Ba2PdAgC (P4/mmm)

This crystal was derived from Ba2IrAgC (P4/mmm) by replacing Ir by Pd.

The geometry is from r2SCAN (our DFT code, 500 eV cutoff) under symmetry constraints. Values from PBEsol (our DFT code) follow a separate relaxation.

Computing times, on virtual CPUs of a shared AMD EPYC server
Method | k-points | One run
r2SCAN (our DFT code) | 6×6×9 | 77 s on 1 CPU
r2SCAN (VASP) | 6×6×9 | not given
PBEsol (our DFT code) | 6×6×9 | 49 s on 1 CPU
rSCAN (VASP) | 6×6×9 | not given
HSE06 (our DFT code) | 5×5×7 | 71 s on 2 CPUs
PBEsol+DMFT (w2dynamics) | 10×6×6 | not given
One run is the wall time to compute the 5-atom cell from scratch, at fixed geometry with those k-points, plus any analysis of its bands, orbitals and charges, which differs between methods. DMFT's k-points and times are for primitive cells, which can have fewer atoms, and one run covers its bands and all the iterations of its loop.

The formation energy's elemental references include diamond-cubic C. The plasma energy is the unscreened one, from the bands' slopes on the Fermi surface, which was sampled on a fine grid of its own, and not on the k-mesh. It is not the plasmon's energy, which is shifted by transitions between bands. Among metals that have been measured, Drude fits to optical data mostly come within 10% of such values for simple and noble metals. They are up to about 40% lower for transition metals and their compounds, and lower still for strongly correlated ones. The mean over directions is a root mean square, and can be far from the value in any one direction: here the values in the basal plane and along c differ by a factor of up to 1.9. The product ρλ of resistivity and mean free path follows from the Fermi surface alone, which was sampled on a fine grid of its own, and not on the k-mesh. It assumes one mean free path λ for all electrons, and gives neither ρ nor λ by itself. The smaller it is, the less resistivity a thin film's or wire's surfaces add. As a guide to real films it is rough: among metals that have been measured, fits to resistivity against thickness match it for some, and are larger for most, at times tenfold. The mean over directions is a harmonic one, and can be far from the value in any one direction: here the values in the basal plane and along c differ by a factor of up to 2.7.

The crystal is tetragonal, P4/mmm (No. 123), with a = 5.896 Å, c = 3.905 Å. Its sites are C 1b (0, 0, 1/2); Ag 1c (1/2, 1/2, 0); Ba 2e (0, 1/2, 1/2); Pd 1a (0, 0, 0).

At 0 K, PBEsol finds an imaginary vibration in a supercell of 80 atoms, which may only come from too few k-points.

Method | Formation energy (eV/atom) | Volume per atom (Å³) | Drude plasma energy (mean over directions), in eV | Resistivity times mean free path, ρλ (mean over directions), in 10⁻¹⁶ Ω m²
r2SCAN | −0.115 | 27.15 | 3.67 | 20.6
PBEsol | −0.040 | 26.00 | 3.80 | 18.7

It has no band gap in r2SCAN. It has none in HSE06 either. Dynamical mean-field theory (PBEsol+DMFT in w2dynamics; U = 5.1 eV and J = 0.7 eV on Pd d) describes the paramagnet at 600 K. Such results depend on U and J. The paramagnet is a Fermi liquid. It has a mass enhancement of 1.0 and no large unscreened d moment.